Hf5Nb3 (Pm)

This crystal was derived from Ti5Nb3 (Pm; itself made from Ti by substitution) by replacing Ti by Hf.

How was it computed?
We optimised the atoms and lattice with plane-wave LDA in VASP, keeping the symmetry. We then ran r2SCAN (VASP) on the result.

Computing times, on virtual CPUs of a shared server
Method | k-points | One run
LDA (VASP) | 7×13×4 | 2.8 min on 4 CPUs
r2SCAN (VASP) | 7×13×4 | 3.4 min on 12 CPUs
One run is the wall time to compute the 8-atom cell from scratch, at fixed geometry with those k-points, plus any analysis of its bands, orbitals and charges, which differs between methods.

A machine-learned potential finds that this structure, once disturbed, distorts and gains at least 53 meV per atom. The density of states is a broadened average over interpolated bands, and can be 20% or more from the value at the Fermi level itself.

What does the calculation predict?
Property | Method and value
Formation energy (eV/atom) | LDA gives 0.154
Volume per atom (Å³) | LDA gives 19.46
Density of states at E_F (states/eV per atom) | LDA gives 1.16, r2SCAN gives 1.01

It has no band gap in LDA, and the states at the Fermi level are mainly Hf d and Nb d. The machine-learned potential SevenNet-0 has no result, as it relaxes the crystal to another structure.

What is known of its stability?
In LDA it is unstable against its elements.

Where are the atoms?
The crystal is monoclinic (Pm). Its primitive cell in POSCAR format:
Hf5Nb3
1.0
5.415 0 0.0793
0 2.9243 0
0.1418 0 9.8328
Hf Nb
5 3
Direct
0.3483 0.5 0.1273
0.1708 0 0.8688
0.8517 0 0.1319
0.8658 0 0.6212
0.6655 0.5 0.8776
0.1143 0 0.3745
0.3757 0.5 0.6174
0.6079 0.5 0.3813